Relaxed structures: ZrTi2N3

One point defect at a time was put into ZrTi2N3: Zr vacancy; Ti-on-Zr antisite; H interstitial. The perfect cell has 30 atoms. Its lattice was held, and the atoms relaxed.

A neutral Zr vacancy in ZrTi2N3 (I4/mmm), 30-atom cell, relaxed in PBEsol (Quantum ESPRESSO):
{"group": "I4/m", "cell": {"a": 6.881, "c": 13.007}, "sites": [["N", "2b", 0, 0, 0.5], ["N", "4e", 0, 0, 0.1733], ["N", "8h", 0.1014, 0.3114, 0], ["N", "16i", 0.101, 0.2984, 0.3292], ["Ti", "4e", 0, 0, 0.3341], ["Ti", "16i", 0.0925, 0.2882, 0.1708], ["Zr", "8h", 0.1183, 0.3049, 0.5]]}

A neutral Ti-on-Zr antisite in ZrTi2N3 (I4/mmm), 30-atom cell, relaxed in PBEsol (Quantum ESPRESSO):
{"group": "I4/m", "cell": {"a": 6.881, "c": 13.007}, "sites": [["N", "2b", 0, 0, 0.5], ["N", "4e", 0, 0, 0.1656], ["N", "8h", 0.0985, 0.2914, 0], ["N", "16i", 0.0992, 0.2999, 0.3296], ["Ti", "2a", 0, 0, 0], ["Ti", "4e", 0, 0, 0.3264], ["Ti", "16i", 0.0977, 0.2958, 0.1721], ["Zr", "8h", 0.1011, 0.3018, 0.5]]}

A neutral H interstitial in ZrTi2N3 (I4/mmm), 30-atom cell, relaxed in PBEsol (Quantum ESPRESSO):
31
Lattice="-6.1547 3.0774 0 -3.0774 -6.1547 0 -4.616 -1.5387 6.5037" pbc="T T T"
N -4.613 -4.622 0.008
Zr -6.153 -3.072 0.001
Zr -3.079 -3.082 0.001
N -7.693 -1.539 0.006
N -4.619 -1.532 0.008
N -1.59 -1.542 0.103
N -4.565 1.542 0.103
Ti -4.612 -4.64 2.249
N -9.23 -3.079 2.2
N -6.142 -3.077 2.224
N -3.09 -3.078 2.224
Ti -4.62 -1.515 2.249
N -6.157 0.002 2.2
N -3.077 0 2.213
Ti -7.705 -4.611 2.255
Ti -7.693 -1.539 2.26
Ti -7.682 1.533 2.255
N -10.76 -1.673 4.232
N -4.626 -1.404 4.232
Ti -6.155 -6.155 4.251
N -10.79 -4.628 4.293
N -7.674 -4.604 4.293
Ti -9.221 -3.108 4.257
Ti -6.128 -3.067 4.274
N -7.693 -1.539 4.29
Ti -9.259 -0.01 4.274
Ti -6.166 0.03 4.257
H -10.771 0 5.253
Zr -4.614 -1.553 6.482
Zr -10.773 -1.524 6.482
Zr -7.693 -1.539 6.5
